Relaxed structures: Pt2Al3

Hydrostatic pressure was applied to Pt2Al3. The atoms and the lattice relaxed at each pressure.

Pt2Al3 (P-3m1), relaxed in rVV10 (Quantum ESPRESSO):
{"group": "P-3m1", "cell": {"a": 4.26, "c": 5.28}, "sites": [["Al", "1a", 0, 0, 0], ["Al", "2d", "1/3", "2/3", 0.6476], ["Pt", "2d", "1/3", "2/3", 0.1695]]}

Pt2Al3 (P-3m1), at 4 GPa, relaxed in r2SCAN (VASP):
{"group": "P-3m1", "cell": {"a": 4.173, "c": 5.161}, "sites": [["Al", "1a", 0, 0, 0], ["Al", "2d", "1/3", "2/3", 0.6467], ["Pt", "2d", "1/3", "2/3", 0.1665]]}

Pt2Al3 (P-3m1), at 4 GPa, relaxed in LDA (SIESTA):
{"group": "P-3m1", "cell": {"a": 4.153, "c": 5.135}, "sites": [["Al", "1a", 0, 0, 0], ["Al", "2d", "1/3", "2/3", 0.6458], ["Pt", "2d", "1/3", "2/3", 0.1642]]}

Pt2Al3 (P-3m1), at 8 GPa, relaxed in r2SCAN (VASP):
{"group": "P-3m1", "cell": {"a": 4.144, "c": 5.13}, "sites": [["Al", "1a", 0, 0, 0], ["Al", "2d", "1/3", "2/3", 0.6462], ["Pt", "2d", "1/3", "2/3", 0.1664]]}

Pt2Al3 (P-3m1), at 8 GPa, relaxed in LDA (SIESTA):
{"group": "P-3m1", "cell": {"a": 4.123, "c": 5.103}, "sites": [["Al", "1a", 0, 0, 0], ["Al", "2d", "1/3", "2/3", 0.6454], ["Pt", "2d", "1/3", "2/3", 0.1642]]}

Pt2Al3 (P-3m1), at 12 GPa, relaxed in r2SCAN (VASP):
{"group": "P-3m1", "cell": {"a": 4.116, "c": 5.101}, "sites": [["Al", "1a", 0, 0, 0], ["Al", "2d", "1/3", "2/3", 0.6458], ["Pt", "2d", "1/3", "2/3", 0.1664]]}

Pt2Al3 (P-3m1), at 12 GPa, relaxed in LDA (SIESTA):
{"group": "P-3m1", "cell": {"a": 4.095, "c": 5.075}, "sites": [["Al", "1a", 0, 0, 0], ["Al", "2d", "1/3", "2/3", 0.6449], ["Pt", "2d", "1/3", "2/3", 0.1643]]}

Pt2Al3 (P-3m1), at 16 GPa, relaxed in r2SCAN (VASP):
{"group": "P-3m1", "cell": {"a": 4.091, "c": 5.075}, "sites": [["Al", "1a", 0, 0, 0], ["Al", "2d", "1/3", "2/3", 0.6455], ["Pt", "2d", "1/3", "2/3", 0.1663]]}

Pt2Al3 (P-3m1), at 16 GPa, relaxed in rVV10 (Quantum ESPRESSO):
{"group": "P-3m1", "cell": {"a": 4.129, "c": 5.139}, "sites": [["Al", "1a", 0, 0, 0], ["Al", "2d", "1/3", "2/3", 0.6454], ["Pt", "2d", "1/3", "2/3", 0.1683]]}

Pt2Al3 (P-3m1), at 16 GPa, relaxed in SCAN (VASP):
{"group": "P-3m1", "cell": {"a": 4.074, "c": 5.026}, "sites": [["Al", "1a", 0, 0, 0], ["Al", "2d", "1/3", "2/3", 0.6478], ["Pt", "2d", "1/3", "2/3", 0.1646]]}

Pt2Al3 (P-3m1), at 16 GPa, relaxed in LDA (SIESTA):
{"group": "P-3m1", "cell": {"a": 4.069, "c": 5.049}, "sites": [["Al", "1a", 0, 0, 0], ["Al", "2d", "1/3", "2/3", 0.6445], ["Pt", "2d", "1/3", "2/3", 0.1643]]}
